Orthorhombic AlIn3P2AsSb from first principles

This crystal was built from In4P2AsSb (Pmm2; itself made from In2PAs by substitution) by replacing 25% of the In by Al in an ordered pattern.

Our DFT code relaxed the cell in PBEsol, with our DFT code's soft PAW datasets, plane waves to 420 eV, Gaussian smearing of 0.02 eV. A copy was also relaxed with the machine-learned potential PET-OMat-S and BLYP (VASP).

Computing times, on virtual CPUs of a shared Intel Xeon (Granite Rapids) server
Method | k-points | One run
PBEsol (our DFT code) | 6×3×4 | 58 s on 1 CPU
BLYP (VASP) | 6×3×4 | not given
PET-OMat-S | n/a | under 1 s on 1 CPU
One run is the wall time to compute the 8-atom cell from scratch, at fixed geometry with those k-points, plus any analysis of its bands, orbitals and charges, which differs between methods.

The formation energy's elemental references include orthorhombic P.

data_AlIn3P2AsSb
_symmetry_space_group_name_H-M 'Pmm2'
_symmetry_Int_Tables_number 25
_cell_length_a 4.25
_cell_length_b 8.426
_cell_length_c 5.993
_cell_angle_alpha 90
_cell_angle_beta 90
_cell_angle_gamma 90
loop_
_atom_site_label
_atom_site_fract_x
_atom_site_fract_y
_atom_site_fract_z
P1 0 0.245 0.5091
As1 0.5 0.5 0.009
Al1 0 0 0.7132
In1 0.5 0.252 0.2678
In2 0 0.5 0.753
Sb1 0.5 0 0.9709

At 0 K, PBEsol finds no imaginary vibration at the zone centre. Its PBEsol energy of mixing from In4P2AsSb and Al4P2AsSb in the Pmm2 structure is +7 meV/atom.

Property | PBEsol | PET-OMat-S | BLYP
Band gap (eV) | 0.29 | n/a | 0.00
Formation energy (eV/atom) | −0.195 | −0.230 | n/a
Volume per atom (Å³) | 26.83 | 28.00 | 29.66
Bulk modulus (GPa) | 60 | 53 | n/a

The PBEsol gap is so narrow that the bands may be crossed or inverted. The tight-binding model GFN1-xTB has no result, as it failed a test of convergence.